Orthorhombic GdCoGeSi2 from first principles

The starting structure is that of ErCoSi3 (Cmmm), with Er replaced by Gd, and the Si on one of its sites replaced by Ge.

Method
VASP relaxed the atoms and the lattice in PBE+U, with PBE PAW potentials (Si, Co, Ge_d, Gd), a 520 eV cutoff, Gaussian smearing of 0.1 eV, U = 6 eV on Gd f and 6×7×6 k-points along the computed cell's own vectors. The spins are collinear and spin–orbit coupling is left out, so no moment has an orbital part. An atom's moment is the part within a sphere round it, so the atoms' moments needn't add up to the cell's. In a test, a search of spin orders like the one below ended with antiparallel spins for three in four known antiferromagnets, and with parallel ones for seven in eight ferromagnets.

Computing times, on virtual CPUs of a shared Intel Xeon server
Method | k-points | Work | Runs | Total CPU time
PBE+U (VASP) | 6×7×6 | 1 cell of 10 atoms, relaxed | 5 | 18 h
A total includes any relaxation, mostly from another method's geometry, and further runs for band edges, spin states, other properties or references, whose cells and meshes can differ.

The PBE+U formation energy is against the pure elements, each relaxed by the same method, and has no fitted corrections. In a test on known compounds, such values lay typically 0.05 eV per atom from measured enthalpies, and over 0.18 in one case of ten. It doesn't show whether the crystal is stable against other compounds.

Structure
The crystal is orthorhombic, Cmmm (No. 65), with a = 4.070 Å, b = 21.237 Å, c = 4.011 Å. These and the sites are of the conventional cell, and the computed one has 10 atoms.

Element | Site | Position | Spin moment in PBE+U (μB)
Si | 4j | 0, 0.0570, 1/2 | 0.00
Si | 4i | 0, 0.2160, 0 | −0.02
Co | 4i | 0, 0.1101, 0 | 0.02
Ge | 4i | 0, 0.4423, 0 | 0.00
Gd | 4j | 0, 0.3298, 1/2 | 6.90

Results
Net spin moment of the 10-atom cell: PBE+U gives 14.39 μB
Formation energy: PBE+U gives −0.568 eV/atom
Volume: PBE+U gives 17.34 Å³ per atom

In PBE+U the state given has parallel spins, and no gap or one of under 0.1 eV. Its spins started with sizes of 2.5 μB on Co and 7 μB on Gd. The crystal was first relaxed from a start with the spin of Gd opposed to those of the 3d metals, and two other patterns of signs were then tried at that geometry. The first state is the one given. The nearest other had antiparallel spins that cancel, and lay 3 meV per atom of Gd above it. So small a difference leaves the true order open. The relaxation kept the symmetry of the atoms and their starting spins. Any distortions of under 0.02 Å were then averaged out.